Relaxed structures: RhPt2Sn

A uniaxial stress strained RhPt2Sn along [110]. Positive strain is tensile. The atoms and the rest of the lattice relaxed, so that the only stress is the imposed one.

RhPt2Sn (P4/mmm), relaxed in r2SCAN+SOC:
{"group": "P4/mmm", "cell": {"a": 3.948, "c": 4.061}, "sites": [["Pt", "2e", 0, 0.5, 0.5], ["Rh", "1a", 0, 0, 0], ["Sn", "1c", 0.5, 0.5, 0]]}

RhPt2Sn (P4/mmm), -2.4% uniaxial strain along [110], relaxed in r2SCAN:
{"group": "Cmmm", "cell": {"a": 5.452, "b": 5.613, "c": 4.101}, "sites": [["Pt", "4f", 0.25, 0.25, 0.5], ["Rh", "2a", 0, 0, 0], ["Sn", "2b", 0, 0.5, 0]]}

RhPt2Sn (P4/mmm), -2.4% uniaxial strain along [110], relaxed in PBEsol:
{"group": "Cmmm", "cell": {"a": 5.422, "b": 5.58, "c": 4.087}, "sites": [["Pt", "4f", 0.25, 0.25, 0.5], ["Rh", "2a", 0, 0, 0], ["Sn", "2b", 0, 0.5, 0]]}

RhPt2Sn (P4/mmm), -2.4% uniaxial strain along [110], relaxed in r2SCAN+SOC:
{"group": "Cmmm", "cell": {"a": 5.449, "b": 5.61, "c": 4.101}, "sites": [["Pt", "4f", 0.25, 0.25, 0.5], ["Rh", "2a", 0, 0, 0], ["Sn", "2b", 0, 0.5, 0]]}

RhPt2Sn (P4/mmm), -2.4% uniaxial strain along [110], relaxed in HSE06:
{"group": "Cmmm", "cell": {"a": 5.432, "b": 5.597, "c": 4.08}, "sites": [["Pt", "4f", 0.25, 0.25, 0.5], ["Rh", "2a", 0, 0, 0], ["Sn", "2b", 0, 0.5, 0]]}

RhPt2Sn (P4/mmm), -1.2% uniaxial strain along [110], relaxed in r2SCAN:
{"group": "Cmmm", "cell": {"a": 5.519, "b": 5.599, "c": 4.081}, "sites": [["Pt", "4f", 0.25, 0.25, 0.5], ["Rh", "2a", 0, 0, 0], ["Sn", "2b", 0, 0.5, 0]]}

RhPt2Sn (P4/mmm), -1.2% uniaxial strain along [110], relaxed in PBEsol:
{"group": "Cmmm", "cell": {"a": 5.489, "b": 5.568, "c": 4.067}, "sites": [["Pt", "4f", 0.25, 0.25, 0.5], ["Rh", "2a", 0, 0, 0], ["Sn", "2b", 0, 0.5, 0]]}

RhPt2Sn (P4/mmm), -1.2% uniaxial strain along [110], relaxed in r2SCAN+SOC:
{"group": "Cmmm", "cell": {"a": 5.516, "b": 5.596, "c": 4.082}, "sites": [["Pt", "4f", 0.25, 0.25, 0.5], ["Rh", "2a", 0, 0, 0], ["Sn", "2b", 0, 0.5, 0]]}

RhPt2Sn (P4/mmm), -1.2% uniaxial strain along [110], relaxed in HSE06:
{"group": "Cmmm", "cell": {"a": 5.499, "b": 5.581, "c": 4.063}, "sites": [["Pt", "4f", 0.25, 0.25, 0.5], ["Rh", "2a", 0, 0, 0], ["Sn", "2b", 0, 0.5, 0]]}

RhPt2Sn (P4/mmm), +1.2% uniaxial strain along [110], relaxed in r2SCAN:
{"group": "Cmmm", "cell": {"a": 5.574, "b": 5.653, "c": 4.041}, "sites": [["Pt", "4f", 0.25, 0.25, 0.5], ["Rh", "2a", 0, 0, 0], ["Sn", "2b", 0, 0.5, 0]]}

RhPt2Sn (P4/mmm), +1.2% uniaxial strain along [110], relaxed in PBEsol:
{"group": "Cmmm", "cell": {"a": 5.545, "b": 5.622, "c": 4.027}, "sites": [["Pt", "4f", 0.25, 0.25, 0.5], ["Rh", "2a", 0, 0, 0], ["Sn", "2b", 0, 0.5, 0]]}

RhPt2Sn (P4/mmm), +1.2% uniaxial strain along [110], relaxed in r2SCAN+SOC:
{"group": "Cmmm", "cell": {"a": 5.571, "b": 5.65, "c": 4.04}, "sites": [["Pt", "4f", 0.25, 0.25, 0.5], ["Rh", "2a", 0, 0, 0], ["Sn", "2b", 0, 0.5, 0]]}

RhPt2Sn (P4/mmm), +1.2% uniaxial strain along [110], relaxed in HSE06:
{"group": "Cmmm", "cell": {"a": 5.552, "b": 5.632, "c": 4.025}, "sites": [["Pt", "4f", 0.25, 0.25, 0.5], ["Rh", "2a", 0, 0, 0], ["Sn", "2b", 0, 0.5, 0]]}

RhPt2Sn (P4/mmm), +2.4% uniaxial strain along [110], relaxed in r2SCAN:
{"group": "Cmmm", "cell": {"a": 5.563, "b": 5.72, "c": 4.019}, "sites": [["Pt", "4f", 0.25, 0.25, 0.5], ["Rh", "2a", 0, 0, 0], ["Sn", "2b", 0, 0.5, 0]]}

RhPt2Sn (P4/mmm), +2.4% uniaxial strain along [110], relaxed in PBEsol:
{"group": "Cmmm", "cell": {"a": 5.534, "b": 5.689, "c": 4.005}, "sites": [["Pt", "4f", 0.25, 0.25, 0.5], ["Rh", "2a", 0, 0, 0], ["Sn", "2b", 0, 0.5, 0]]}

RhPt2Sn (P4/mmm), +2.4% uniaxial strain along [110], relaxed in r2SCAN+SOC:
{"group": "Cmmm", "cell": {"a": 5.56, "b": 5.717, "c": 4.018}, "sites": [["Pt", "4f", 0.25, 0.25, 0.5], ["Rh", "2a", 0, 0, 0], ["Sn", "2b", 0, 0.5, 0]]}

RhPt2Sn (P4/mmm), +2.4% uniaxial strain along [110], relaxed in HSE06:
{"group": "Cmmm", "cell": {"a": 5.54, "b": 5.699, "c": 4.004}, "sites": [["Pt", "4f", 0.25, 0.25, 0.5], ["Rh", "2a", 0, 0, 0], ["Sn", "2b", 0, 0.5, 0]]}

RhPt2Sn (P4/mmm), +2.4% uniaxial strain along [110], other dimensions held, relaxed in r2SCAN:
{"group": "Cmmm", "cell": {"a": 5.586, "b": 5.72, "c": 4.061}, "sites": [["Pt", "4f", 0.25, 0.25, 0.5], ["Rh", "2a", 0, 0, 0], ["Sn", "2b", 0, 0.5, 0]]}

RhPt2Sn (P4/mmm), +2.4% uniaxial strain along [110], other dimensions held, relaxed in PBEsol:
{"group": "Cmmm", "cell": {"a": 5.555, "b": 5.689, "c": 4.047}, "sites": [["Pt", "4f", 0.25, 0.25, 0.5], ["Rh", "2a", 0, 0, 0], ["Sn", "2b", 0, 0.5, 0]]}

RhPt2Sn (P4/mmm), +2.4% uniaxial strain along [110], other dimensions held, relaxed in r2SCAN+SOC:
{"group": "Cmmm", "cell": {"a": 5.583, "b": 5.717, "c": 4.061}, "sites": [["Pt", "4f", 0.25, 0.25, 0.5], ["Rh", "2a", 0, 0, 0], ["Sn", "2b", 0, 0.5, 0]]}

RhPt2Sn (P4/mmm), +2.4% uniaxial strain along [110], other dimensions held, relaxed in HSE06:
{"group": "Cmmm", "cell": {"a": 5.566, "b": 5.699, "c": 4.045}, "sites": [["Pt", "4f", 0.25, 0.25, 0.5], ["Rh", "2a", 0, 0, 0], ["Sn", "2b", 0, 0.5, 0]]}
